Relaxed structures: SiSn

One point defect at a time was put into SiSn: Si-on-Sn antisite (next to 4 Sn); Sn interstitial. The perfect cell has 24 atoms. Its lattice was held, and the atoms relaxed.

SiSn (P2/m), relaxed in PBEsol:
{"group": "P2/m", "cell": {"a": 7.386, "b": 4.182, "c": 10.414, "beta": 90.36}, "sites": [["Si", "2m", 0.3418, 0, 0.4614], ["Si", "2n", 0.1738, 0.5, 0.5213], ["Si", "2n", 0.499, 0.5, 0.1137], ["Sn", "2m", 0.0012, 0, 0.1317], ["Sn", "2m", 0.3533, 0, 0.2126], ["Sn", "2n", 0.1923, 0.5, 0.7712]]}

A neutral Si-on-Sn antisite (next to 4 Sn) in SiSn (P2/m), 24-atom cell, relaxed in PBEsol:
24
Lattice="0 -8.3634 0 7.3859 -4.1817 -0.0232 -0.0326 4.1817 10.414" pbc="T T T"
Si 3.688 -6.276 1.182
Si 3.688 -2.088 1.182
Sn 0.027 0 1.152
Sn -0.005 -4.182 1.395
Sn 2.57 -8.363 2.206
Sn 2.599 -4.182 2.208
Sn 5.989 -10.51 2.321
Sn 5.989 -6.217 2.321
Si 2.502 -4.182 4.805
Si 2.483 0 4.832
Si 6.101 -6.253 4.936
Si 6.101 -2.11 4.936
Si 1.253 -6.257 5.478
Si 1.253 -2.106 5.478
Si 4.872 -8.363 5.581
Si 4.85 -4.182 5.61
Sn 1.316 -2.173 8.104
Sn 1.316 2.173 8.104
Sn 4.746 -4.182 8.206
Sn 4.872 0 8.213
Si -0.028 -4.182 8.99
Sn 7.342 -4.182 9.039
Si 3.663 -6.282 9.217
Si 3.663 -2.081 9.217

A neutral Si-on-Sn antisite (next to 4 Sn) in SiSn (P2/m), 24-atom cell, relaxed in r2SCAN:
24
Lattice="0 -8.4508 0 7.3932 -4.2254 -0.0171 -0.024 4.2254 10.4384" pbc="T T T"
Si 3.691 -6.344 1.192
Si 3.691 -2.107 1.192
Sn 0.011 0 1.166
Sn -0.003 -4.225 1.396
Sn 2.568 -8.451 2.198
Sn 2.605 -4.225 2.204
Sn 6.008 -10.607 2.312
Sn 6.008 -6.294 2.312
Si 2.502 -4.225 4.811
Si 2.482 0 4.837
Si 6.111 -6.32 4.935
Si 6.111 -2.131 4.935
Si 1.257 -6.322 5.505
Si 1.257 -2.128 5.505
Si 4.888 -8.451 5.606
Si 4.866 -4.225 5.631
Sn 1.315 -2.199 8.14
Sn 1.315 2.199 8.14
Sn 4.765 -4.225 8.239
Sn 4.883 0 8.249
Si -0.017 -4.225 9.019
Sn 7.368 -4.225 9.065
Si 3.678 -6.343 9.242
Si 3.678 -2.108 9.242

A neutral Sn interstitial in SiSn (P2/m), 24-atom cell, relaxed in PBEsol:
25
Lattice="0 -8.3634 0 7.3859 -4.1817 -0.0232 -0.0326 4.1817 10.414" pbc="T T T"
Si 5.05 -9.289 0.621
Sn 1.697 -2.314 0.787
Si 4.163 -7.043 0.886
Sn 6.453 -3.633 1.396
Sn 3.085 -4.64 2.101
Sn 2.02 -7.968 2.168
Sn 6.369 -6.444 2.257
Sn 0.051 -5.125 2.465
Sn 4.159 -1.894 2.968
Si 2.676 -4.148 4.726
Si 6.276 -1.957 4.84
Si 2.63 0.016 4.777
Si 6.282 -6.236 4.883
Si 1.401 -6.216 5.319
Si 5.09 -4.108 5.374
Si 1.394 -2.069 5.446
Si 5.026 -8.284 5.585
Sn 4.96 -4.105 7.942
Sn 1.446 1.835 7.946
Sn 1.469 -2.059 8.099
Sn 4.992 0.086 8.209
Si 3.848 -2.063 9.083
Si 3.826 -6.164 9.196
Sn 0.215 -4.29 9.247
Sn 7.341 -4.34 9.541
